Relaxed structures: HfWO4

Biaxial strain was applied to HfWO4 in the (100) plane. Positive strain is tensile. Indices refer to the conventional cell of the ordered crystal (Pc). The atoms and the rest of the lattice relaxed, so that the only stress is the imposed one.

HfWO4 (Pc), -0.75% biaxial strain in the (100) plane, relaxed in PBE (VASP):
{"group": "Pc", "cell": {"a": 5.245, "b": 4.892, "c": 5.475, "beta": 98.85}, "sites": [["Hf", "2a", 0.3041, 0.2138, 0.6943], ["O", "2a", 0.0727, 0.0096, 0.385], ["O", "2a", 0.4105, 0.435, 0.3805], ["O", "2a", 0.5727, 0.0373, 0.0435], ["O", "2a", 0.8724, 0.4751, 0.6429], ["W", "2a", 0.7675, 0.2574, 0.3537]]}

HfWO4 (Pc), -1.5% biaxial strain in the (100) plane, relaxed in PBE (VASP):
{"group": "Pc", "cell": {"a": 5.282, "b": 4.855, "c": 5.435, "beta": 98.56}, "sites": [["Hf", "2a", 0.305, 0.2132, 0.696], ["O", "2a", 0.073, 0.0092, 0.3881], ["O", "2a", 0.4115, 0.4326, 0.3798], ["O", "2a", 0.5697, 0.0417, 0.0398], ["O", "2a", 0.8736, 0.4725, 0.6434], ["W", "2a", 0.7673, 0.2551, 0.3529]]}

HfWO4 (Pc), -2.25% biaxial strain in the (100) plane, relaxed in PBE (VASP):
{"group": "Pc", "cell": {"a": 5.32, "b": 4.818, "c": 5.395, "beta": 98.08}, "sites": [["Hf", "2a", 0.3057, 0.2131, 0.6973], ["O", "2a", 0.0734, 0.0084, 0.3918], ["O", "2a", 0.4122, 0.4299, 0.3786], ["O", "2a", 0.5668, 0.0462, 0.0367], ["O", "2a", 0.8745, 0.4702, 0.6435], ["W", "2a", 0.7674, 0.2519, 0.3522]]}

HfWO4 (Pc), -2.25% biaxial strain in the (100) plane, other dimensions held, relaxed in PBE (VASP):
{"group": "Pc", "cell": {"a": 5.208, "b": 4.818, "c": 5.402, "beta": 98.75}, "sites": [["Hf", "2a", 0.3051, 0.2132, 0.6977], ["O", "2a", 0.0703, 0.0012, 0.3946], ["O", "2a", 0.409, 0.4288, 0.3792], ["O", "2a", 0.5696, 0.0463, 0.0349], ["O", "2a", 0.8781, 0.4707, 0.6433], ["W", "2a", 0.768, 0.2538, 0.3503]]}
